Tetragonal RbScF4 from first principles

RbScF4 was modelled from RbAlF4 (P4/mbm) by replacing Al by Sc.

Structure relaxed by PBE in the program VASP. Also run on that structure: the hybrid PBE0 (VASP) and LAK (VASP). Relaxed separately: the machine-learned potential PET-MAD-S 1.6.

Computing times, on virtual CPUs of a shared server
Method | k-points | One run
PBE (VASP) | 5×5×4 | 4.4 min on 1 CPU
LAK (VASP) | 5×5×4 | 9.4 min on 2 CPUs
PBE0 (VASP) | 3×3×2 | 3.6 min on 6 CPUs
PET-MAD-S 1.6 | n/a | under 1 s on 1 CPU
One run is the wall time to compute the 12-atom cell from scratch, at fixed geometry with those k-points, plus any analysis of its bands, orbitals and charges, which differs between methods.

A machine-learned potential finds that this structure, once disturbed, distorts and gains at least 29 meV per atom.

The crystal is tetragonal (P4/mbm). Its primitive cell in fractional coordinates:
a, b, c = 5.615, 5.615, 6.794 Å; α, β, γ = 90°, 90°, 90°
F 0.5 0.5 0.2942
F 0 0 0.7058
F 0.5 0.5 0.7058
F 0 0 0.2942
F 0.1863 0.6863 0
F 0.3137 0.1863 0
F 0.6863 0.8137 0
F 0.8137 0.3137 0
Sc 0.5 0.5 0
Sc 0 0 0
Rb 0.5 0 0.5
Rb 0 0.5 0.5

Rb has 8 F at 3.14 Å; Sc has 6 F at 2.00 to 2.05 Å.

At 0 K, PBE finds it unstable, with imaginary vibration at the zone centre (down to 58i cm⁻¹).

Band gap (eV): PBE gives 6.05, PBE0 gives 9.30, LAK gives 6.91
Formation energy (eV/atom): PBE gives −3.592, PET-MAD-S 1.6 gives −3.903
Volume per atom (Å³): PBE gives 17.85, PET-MAD-S 1.6 gives 16.88
Mean electronic permittivity: PBE gives 2.19
Highest TO phonon at Γ (cm⁻¹): PBE gives 572, PET-MAD-S 1.6 gives 596

In PBE the gap is direct; the valence edge is mainly F p; the conduction edge is mainly Sc d. LDA in the program Quantum ESPRESSO disagrees on the volume per atom, giving 15.62 Å³.